Magnetic moments of Hf3Co3Ge2Si (P21/m)

The starting structure is that of HfPdGe (P21/m), with Pd replaced by Co, and the Ge on one of its sites replaced by Si.

VASP relaxed the atoms and the lattice in PBE, with PBE PAW potentials (Si, Co, Ge_d, Hf_pv), a 520 eV cutoff, Gaussian smearing of 0.1 eV and 4×7×3 k-points along the computed cell's own vectors. The spins are collinear and spin–orbit coupling is left out, so no moment has an orbital part. An atom's moment is the part within a sphere round it, so the atoms' moments needn't add up to the cell's. In a test, a search of spin orders like the one below ended with antiparallel spins for three in four known antiferromagnets, and with parallel ones for seven in eight ferromagnets.

Computing times, on virtual CPUs of a shared server
Method | k-points | Work | Runs | Total CPU time
PBE (VASP) | 4×7×3 | 1 cell of 18 atoms, relaxed | 5 | 5.6 h
A total includes any relaxation, mostly from another method's geometry, and further runs for band edges, spin states, other properties or references, whose cells and meshes can differ.

The PBE formation energy is against the pure elements, each relaxed by the same method, and has no fitted corrections. In a test on known compounds, such values lay typically 0.05 eV per atom from measured enthalpies, and over 0.18 in one case of ten. It doesn't show whether the crystal is stable against other compounds.

The crystal is monoclinic, P21/m (No. 11), with a = 6.412 Å, b = 3.798 Å, c = 11.055 Å, β = 90.3°. These and the sites are of the conventional cell, and the computed one has 18 atoms.

Element | Site | Position | Spin moment in PBE (μB)
Si | 2e | 0.2182, 1/4, 0.0904 | 0.00
Co | 2e | 0.0094, 1/4, 0.9125 | 0.10
Co | 2e | 0.1480, 1/4, 0.5457 | 0.03
Co | 2e | 0.3423, 3/4, 0.2011 | 0.09
Ge | 2e | 0.2272, 3/4, 0.4248 | 0.00
Ge | 2e | 0.2802, 1/4, 0.7554 | 0.00
Hf | 2e | 0.6631, 1/4, 0.0704 | 0.00
Hf | 2e | 0.5165, 1/4, 0.3737 | 0.00
Hf | 2e | 0.0101, 1/4, 0.2990 | 0.00

Property | Method and value
Net spin moment of the 18-atom cell | PBE gives 0.47 μB
Formation energy | PBE gives −0.710 eV/atom
Volume | PBE gives 14.96 Å³ per atom

In PBE the state given has parallel spins, and no gap or one of under 0.1 eV. Its spins started with sizes of 2.5 μB on Co. The crystal was first relaxed from a start with parallel spins, and two other patterns of signs were then tried at that geometry. The first state is the one given. The nearest other had no atom with a moment of 0.1 μB or more, with a net moment of 0.00 μB for this cell, and lay within 1 meV per atom of Co of it, above or below. So small a difference leaves the true order open. The relaxation kept the symmetry of the atoms and their starting spins. Any distortions of under 0.02 Å were then averaged out.